Crystal record: Pd3B2 (R-3c)

Pd3B2 was built from Pt3B2 (R-3c) by replacing Pt by Pd.

Method
The geometry is from r2SCAN (our DFT code, 500 eV cutoff) under symmetry constraints. Values from the hybrid HSE06 (our DFT code), PBEsol (our DFT code) and the machine-learned potential PET-OMAD-S follow a separate relaxation.

Computing times, on virtual CPUs of a shared AMD EPYC server
Method | k-points | One run
r2SCAN (our DFT code) | 7×7×7 | 44 s on 1 CPU
PBEsol (our DFT code) | 7×7×7 | 24 s on 1 CPU
r2SCAN+rVV10 (VASP) | 7×7×7 | not given
MS-B86bl (VASP) | 7×7×7 | not given
HSE06 (our DFT code) | 7×7×7 | 46 s on 6 CPUs
PET-OMAD-S | n/a | under 1 s on 1 CPU
One run is the wall time to compute the 10-atom cell from scratch, at fixed geometry with those k-points, plus any analysis of its bands, orbitals and charges, which differs between methods.

HSE06 tends to make a metal's bands too wide and its moments too large, so a GGA is often nearer to measurement. The density of states is a broadened average over interpolated bands, and can be 20% or more from the value at the Fermi level itself.

Structure
Trigonal, R-3c (No. 167, hexagonal axes), with a = 5.668 Å, c = 12.839 Å
B 12c (0, 0, 0.1701)
Pd 18e (0, 0.3396, 1/4)

Properties
Property | r2SCAN | HSE06 | PBEsol | PET-OMAD-S
Formation energy (eV/atom) | −0.153 | −0.249 | −0.187 | −0.199
Volume per atom (Å³) | 11.91 | 11.86 | 11.66 | 11.62
Bulk modulus (GPa) | 192 | n/a | 204 | 213
Density of states within 0.4 eV of E_F (states/eV per atom) | 0.18 | 0.11 | 0.19 | n/a
Shear modulus (GPa) | 60 | n/a | n/a | 67
Debye temperature from elasticity (K) | 369 | n/a | n/a | 388

It has no band gap in r2SCAN, and the states at the Fermi level are mainly Pd d and B p. It has none in HSE06 either.

Stability
At 0 K, PBEsol finds no imaginary vibration at the zone centre.